Relaxed structures: Hg2ZnSeTe2

In Hg2ZnSeTe2, every Zn atom was replaced by Mg or Cd. Each began in the structure of Hg2ZnSeTe2, and the atoms and the lattice relaxed within its symmetry.

Hg2ZnSeTe2 (Cm), relaxed in PBEsol (our DFT code):
{"group": "Cm", "cell": {"a": 14.546, "b": 4.407, "c": 6.238, "beta": 115.09}, "sites": [["Hg", "2a", 0.3286, 0, 0.3448], ["Hg", "2a", 0.4955, 0.5, 0.9873], ["Se", "2a", 0.3257, 0.5, 0.5876], ["Te", "2a", 0.0066, 0.5, 0.2728], ["Te", "2a", 0.1679, 0, 0.8918], ["Zn", "2a", 0.1757, 0.5, 0.6657]]}

Hg2ZnSeTe2 (Cm), relaxed in r2SCAN+rVV10 (our DFT code):
{"group": "Cm", "cell": {"a": 14.564, "b": 4.416, "c": 6.254, "beta": 115.03}, "sites": [["Hg", "2a", 0.3285, 0, 0.3444], ["Hg", "2a", 0.4953, 0.5, 0.9867], ["Se", "2a", 0.3253, 0.5, 0.5876], ["Te", "2a", 0.007, 0.5, 0.2734], ["Te", "2a", 0.1682, 0, 0.8917], ["Zn", "2a", 0.1757, 0.5, 0.6662]]}

Hg2ZnSeTe2 (Cm), relaxed in LDA (CP2K):
{"group": "Cm", "cell": {"a": 14.443, "b": 4.376, "c": 6.2, "beta": 115.07}, "sites": [["Hg", "2a", 0.329, 0, 0.3468], ["Hg", "2a", 0.4949, 0.5, 0.985], ["Se", "2a", 0.3253, 0.5, 0.5871], ["Te", "2a", 0.0069, 0.5, 0.2729], ["Te", "2a", 0.1684, 0, 0.892], ["Zn", "2a", 0.1754, 0.5, 0.6661]]}

Hg2MgSeTe2 (Cm), relaxed in PBEsol (our DFT code):
{"group": "Cm", "cell": {"a": 14.873, "b": 4.514, "c": 6.306, "beta": 115.05}, "sites": [["Hg", "2a", 0.3308, 0, 0.345], ["Hg", "2a", 0.492, 0.5, 0.9874], ["Mg", "2a", 0.1786, 0.5, 0.6681], ["Se", "2a", 0.332, 0.5, 0.5811], ["Te", "2a", 0.0009, 0.5, 0.2582], ["Te", "2a", 0.1658, 0, 0.9101]]}

Hg2MgSeTe2 (Cm), relaxed in r2SCAN+rVV10 (our DFT code):
{"group": "Cm", "cell": {"a": 14.876, "b": 4.524, "c": 6.313, "beta": 114.95}, "sites": [["Hg", "2a", 0.3311, 0, 0.3453], ["Hg", "2a", 0.4917, 0.5, 0.9863], ["Mg", "2a", 0.1783, 0.5, 0.6687], ["Se", "2a", 0.3307, 0.5, 0.5813], ["Te", "2a", 0.0019, 0.5, 0.2597], ["Te", "2a", 0.1663, 0, 0.9087]]}

Hg2MgSeTe2 (Cm), relaxed in LDA (CP2K):
{"group": "Cm", "cell": {"a": 14.787, "b": 4.488, "c": 6.278, "beta": 115.01}, "sites": [["Hg", "2a", 0.3311, 0, 0.3481], ["Hg", "2a", 0.4914, 0.5, 0.9858], ["Mg", "2a", 0.1784, 0.5, 0.6671], ["Se", "2a", 0.3324, 0.5, 0.5804], ["Te", "2a", 0.0005, 0.5, 0.257], ["Te", "2a", 0.1662, 0, 0.9116]]}

Hg2CdSeTe2 (Cm), relaxed in PBEsol (our DFT code):
{"group": "Cm", "cell": {"a": 14.956, "b": 4.517, "c": 6.353, "beta": 115.13}, "sites": [["Cd", "2a", 0.1756, 0.5, 0.6657], ["Hg", "2a", 0.3325, 0, 0.3484], ["Hg", "2a", 0.4923, 0.5, 0.985], ["Se", "2a", 0.3332, 0.5, 0.581], ["Te", "2a", 0.1669, 0, 0.9169], ["Te", "2a", 0.4995, 0, 0.253]]}

Hg2CdSeTe2 (Cm), relaxed in r2SCAN+rVV10 (our DFT code):
{"group": "Cm", "cell": {"a": 14.999, "b": 4.532, "c": 6.366, "beta": 115.09}, "sites": [["Cd", "2a", 0.176, 0.5, 0.6664], ["Hg", "2a", 0.3326, 0, 0.3482], ["Hg", "2a", 0.4917, 0.5, 0.9844], ["Se", "2a", 0.3331, 0.5, 0.5804], ["Te", "2a", 0.1669, 0, 0.9174], ["Te", "2a", 0.4996, 0, 0.2533]]}

Hg2CdSeTe2 (Cm), relaxed in LDA (CP2K):
{"group": "Cm", "cell": {"a": 14.858, "b": 4.488, "c": 6.312, "beta": 115.12}, "sites": [["Cd", "2a", 0.1756, 0.5, 0.6654], ["Hg", "2a", 0.3327, 0, 0.3505], ["Hg", "2a", 0.492, 0.5, 0.9834], ["Se", "2a", 0.3331, 0.5, 0.5805], ["Te", "2a", 0.1672, 0, 0.9176], ["Te", "2a", 0.4994, 0, 0.2527]]}

Hg2CdSeTe2 (Cm), held on the lattice of Hg2ZnSeTe2, relaxed in r2SCAN (our DFT code):
{"group": "Cm", "cell": {"a": 14.66, "b": 4.444, "c": 6.295, "beta": 115.06}, "sites": [["Cd", "2a", 0.176, 0.5, 0.667], ["Hg", "2a", 0.3322, 0, 0.3482], ["Hg", "2a", 0.491, 0.5, 0.9842], ["Se", "2a", 0.3334, 0.5, 0.5793], ["Te", "2a", 0.0004, 0.5, 0.2542], ["Te", "2a", 0.167, 0, 0.9173]]}

Hg2CdSeTe2 (Cm), held on the lattice of Hg2ZnSeTe2, relaxed in PBEsol (our DFT code):
{"group": "Cm", "cell": {"a": 14.546, "b": 4.407, "c": 6.238, "beta": 115.09}, "sites": [["Cd", "2a", 0.1759, 0.5, 0.6663], ["Hg", "2a", 0.332, 0, 0.3487], ["Hg", "2a", 0.4915, 0.5, 0.9846], ["Se", "2a", 0.3335, 0.5, 0.5794], ["Te", "2a", 0.0002, 0.5, 0.2543], ["Te", "2a", 0.167, 0, 0.9166]]}

Hg2CdSeTe2 (Cm), held on the lattice of Hg2ZnSeTe2, relaxed in r2SCAN+rVV10 (our DFT code):
{"group": "Cm", "cell": {"a": 14.564, "b": 4.415, "c": 6.254, "beta": 115.03}, "sites": [["Cd", "2a", 0.1764, 0.5, 0.6677], ["Hg", "2a", 0.3322, 0, 0.3477], ["Hg", "2a", 0.4904, 0.5, 0.984], ["Se", "2a", 0.3335, 0.5, 0.5784], ["Te", "2a", 0.0007, 0.5, 0.2549], ["Te", "2a", 0.1668, 0, 0.9173]]}

Hg2CdSeTe2 (Cm), held on the lattice of Hg2ZnSeTe2, relaxed in LDA (CP2K):
{"group": "Cm", "cell": {"a": 14.442, "b": 4.376, "c": 6.2, "beta": 115.08}, "sites": [["Cd", "2a", 0.1758, 0.5, 0.6662], ["Hg", "2a", 0.3323, 0, 0.3508], ["Hg", "2a", 0.491, 0.5, 0.9827], ["Se", "2a", 0.3333, 0.5, 0.5788], ["Te", "2a", 0.0002, 0.5, 0.254], ["Te", "2a", 0.1674, 0, 0.9175]]}
